Relaxed structures: Ta4WTiC6

Biaxial strain was applied to Ta4WTiC6 in the (100) plane. Positive strain is tensile. Indices refer to the conventional cell of the ordered crystal (C2/m). The atoms and the rest of the lattice relaxed, so that the only stress is the imposed one.

Ta4WTiC6 (C2/m), relaxed in r2SCAN (VASP):
{"group": "C2/m", "cell": {"a": 5.425, "b": 9.397, "c": 5.425, "beta": 109.49}, "sites": [["C", "4i", 0.2478, 0.5, 0.7545], ["C", "8j", 0.2492, 0.3341, 0.2505], ["Ta", "4g", 0, 0.1658, 0], ["Ta", "4h", 0, 0.3365, 0.5], ["Ti", "2b", 0, 0.5, 0], ["W", "2c", 0, 0, 0.5]]}

Ta4WTiC6 (C2/m), relaxed in vdW-DF-cx (SIESTA):
{"group": "C2/m", "cell": {"a": 5.409, "b": 9.37, "c": 5.41, "beta": 109.48}, "sites": [["C", "4i", 0.2479, 0.5, 0.7541], ["C", "8j", 0.249, 0.3346, 0.2502], ["Ta", "4g", 0, 0.1662, 0], ["Ta", "4h", 0, 0.3357, 0.5], ["Ti", "2b", 0, 0.5, 0], ["W", "2c", 0, 0, 0.5]]}

Ta4WTiC6 (C2/m), -2.4% biaxial strain in the (100) plane, relaxed in r2SCAN (VASP):
{"group": "C2/m", "cell": {"a": 5.497, "b": 9.17, "c": 5.295, "beta": 108.78}, "sites": [["C", "4i", 0.2474, 0.5, 0.7543], ["C", "8j", 0.2484, 0.3344, 0.2499], ["Ta", "4g", 0, 0.1658, 0], ["Ta", "4h", 0, 0.3352, 0.5], ["Ti", "2b", 0, 0.5, 0], ["W", "2c", 0, 0, 0.5]]}

Ta4WTiC6 (C2/m), -2.4% biaxial strain in the (100) plane, relaxed in PBE (VASP):
{"group": "C2/m", "cell": {"a": 5.511, "b": 9.191, "c": 5.307, "beta": 108.76}, "sites": [["C", "4i", 0.2479, 0.5, 0.7538], ["C", "8j", 0.2487, 0.3348, 0.2499], ["Ta", "4g", 0, 0.1662, 0], ["Ta", "4h", 0, 0.3349, 0.5], ["Ti", "2b", 0, 0.5, 0], ["W", "2c", 0, 0, 0.5]]}

Ta4WTiC6 (C2/m), -2.4% biaxial strain in the (100) plane, relaxed in vdW-DF-cx (SIESTA):
{"group": "C2/m", "cell": {"a": 5.485, "b": 9.146, "c": 5.28, "beta": 108.74}, "sites": [["C", "4i", 0.2475, 0.5, 0.754], ["C", "8j", 0.2483, 0.3348, 0.2496], ["Ta", "4g", 0, 0.1662, 0], ["Ta", "4h", 0, 0.3346, 0.5], ["Ti", "2b", 0, 0.5, 0], ["W", "2c", 0, 0, 0.5]]}

Ta4WTiC6 (C2/m), -1.2% biaxial strain in the (100) plane, relaxed in r2SCAN (VASP):
{"group": "C2/m", "cell": {"a": 5.46, "b": 9.283, "c": 5.36, "beta": 109.14}, "sites": [["C", "4i", 0.2476, 0.5, 0.7544], ["C", "8j", 0.2488, 0.3342, 0.2502], ["Ta", "4g", 0, 0.1658, 0], ["Ta", "4h", 0, 0.3358, 0.5], ["Ti", "2b", 0, 0.5, 0], ["W", "2c", 0, 0, 0.5]]}

Ta4WTiC6 (C2/m), -1.2% biaxial strain in the (100) plane, relaxed in PBE (VASP):
{"group": "C2/m", "cell": {"a": 5.473, "b": 9.304, "c": 5.373, "beta": 109.13}, "sites": [["C", "4i", 0.2481, 0.5, 0.7539], ["C", "8j", 0.249, 0.3347, 0.2502], ["Ta", "4g", 0, 0.1661, 0], ["Ta", "4h", 0, 0.3355, 0.5], ["Ti", "2b", 0, 0.5, 0], ["W", "2c", 0, 0, 0.5]]}

Ta4WTiC6 (C2/m), -1.2% biaxial strain in the (100) plane, relaxed in vdW-DF-cx (SIESTA):
{"group": "C2/m", "cell": {"a": 5.447, "b": 9.258, "c": 5.345, "beta": 109.11}, "sites": [["C", "4i", 0.2477, 0.5, 0.7541], ["C", "8j", 0.2486, 0.3347, 0.2498], ["Ta", "4g", 0, 0.1662, 0], ["Ta", "4h", 0, 0.3351, 0.5], ["Ti", "2b", 0, 0.5, 0], ["W", "2c", 0, 0, 0.5]]}

Ta4WTiC6 (C2/m), +1.2% biaxial strain in the (100) plane, relaxed in r2SCAN (VASP):
{"group": "C2/m", "cell": {"a": 5.391, "b": 9.508, "c": 5.49, "beta": 109.82}, "sites": [["C", "4i", 0.248, 0.5, 0.7546], ["C", "8j", 0.2495, 0.334, 0.2509], ["Ta", "4g", 0, 0.1658, 0], ["Ta", "4h", 0, 0.3371, 0.5], ["Ti", "2b", 0, 0.5, 0], ["W", "2c", 0, 0, 0.5]]}

Ta4WTiC6 (C2/m), +1.2% biaxial strain in the (100) plane, relaxed in PBE (VASP):
{"group": "C2/m", "cell": {"a": 5.401, "b": 9.53, "c": 5.503, "beta": 109.83}, "sites": [["C", "4i", 0.2485, 0.5, 0.7539], ["C", "8j", 0.2496, 0.3344, 0.2509], ["Ta", "4g", 0, 0.166, 0], ["Ta", "4h", 0, 0.3366, 0.5], ["Ti", "2b", 0, 0.5, 0], ["W", "2c", 0, 0, 0.5]]}

Ta4WTiC6 (C2/m), +1.2% biaxial strain in the (100) plane, relaxed in vdW-DF-cx (SIESTA):
{"group": "C2/m", "cell": {"a": 5.374, "b": 9.483, "c": 5.475, "beta": 109.83}, "sites": [["C", "4i", 0.2481, 0.5, 0.7542], ["C", "8j", 0.2492, 0.3344, 0.2505], ["Ta", "4g", 0, 0.1661, 0], ["Ta", "4h", 0, 0.3363, 0.5], ["Ti", "2b", 0, 0.5, 0], ["W", "2c", 0, 0, 0.5]]}

Ta4WTiC6 (C2/m), +2.4% biaxial strain in the (100) plane, relaxed in r2SCAN (VASP):
{"group": "C2/m", "cell": {"a": 5.36, "b": 9.621, "c": 5.555, "beta": 110.15}, "sites": [["C", "4i", 0.2482, 0.5, 0.7546], ["C", "8j", 0.2497, 0.3338, 0.2512], ["Ta", "4g", 0, 0.1658, 0], ["Ta", "4h", 0, 0.3377, 0.5], ["Ti", "2b", 0, 0.5, 0], ["W", "2c", 0, 0, 0.5]]}

Ta4WTiC6 (C2/m), +2.4% biaxial strain in the (100) plane, relaxed in PBE (VASP):
{"group": "C2/m", "cell": {"a": 5.369, "b": 9.643, "c": 5.568, "beta": 110.17}, "sites": [["C", "4i", 0.2487, 0.5, 0.7539], ["C", "8j", 0.2499, 0.3343, 0.2512], ["Ta", "4g", 0, 0.166, 0], ["Ta", "4h", 0, 0.3371, 0.5], ["Ti", "2b", 0, 0.5, 0], ["W", "2c", 0, 0, 0.5]]}

Ta4WTiC6 (C2/m), +2.4% biaxial strain in the (100) plane, relaxed in vdW-DF-cx (SIESTA):
{"group": "C2/m", "cell": {"a": 5.34, "b": 9.596, "c": 5.539, "beta": 110.19}, "sites": [["C", "4i", 0.2482, 0.5, 0.7542], ["C", "8j", 0.2496, 0.3343, 0.2508], ["Ta", "4g", 0, 0.1661, 0], ["Ta", "4h", 0, 0.3369, 0.5], ["Ti", "2b", 0, 0.5, 0], ["W", "2c", 0, 0, 0.5]]}

Ta4WTiC6 (C2/m), +2.4% biaxial strain in the (100) plane, other dimensions held, relaxed in r2SCAN (VASP):
{"group": "C2/m", "cell": {"a": 5.439, "b": 9.621, "c": 5.555, "beta": 109.92}, "sites": [["C", "4i", 0.2483, 0.5, 0.7544], ["C", "8j", 0.2499, 0.3336, 0.2513], ["Ta", "4g", 0, 0.1656, 0], ["Ta", "4h", 0, 0.3376, 0.5], ["Ti", "2b", 0, 0.5, 0], ["W", "2c", 0, 0, 0.5]]}

Ta4WTiC6 (C2/m), +2.4% biaxial strain in the (100) plane, other dimensions held, relaxed in PBE (VASP):
{"group": "C2/m", "cell": {"a": 5.451, "b": 9.643, "c": 5.568, "beta": 109.92}, "sites": [["C", "4i", 0.2489, 0.5, 0.7536], ["C", "8j", 0.2499, 0.166, 0.7486], ["Ta", "4g", 0, 0.1659, 0], ["Ta", "4h", 0, 0.337, 0.5], ["Ti", "2b", 0, 0.5, 0], ["W", "2c", 0, 0, 0.5]]}

Ta4WTiC6 (C2/m), +2.4% biaxial strain in the (100) plane, other dimensions held, relaxed in vdW-DF-cx (SIESTA):
{"group": "C2/m", "cell": {"a": 5.423, "b": 9.596, "c": 5.539, "beta": 109.91}, "sites": [["C", "4i", 0.2484, 0.5, 0.754], ["C", "8j", 0.2497, 0.3341, 0.251], ["Ta", "4g", 0, 0.166, 0], ["Ta", "4h", 0, 0.3367, 0.5], ["Ti", "2b", 0, 0.5, 0], ["W", "2c", 0, 0, 0.5]]}
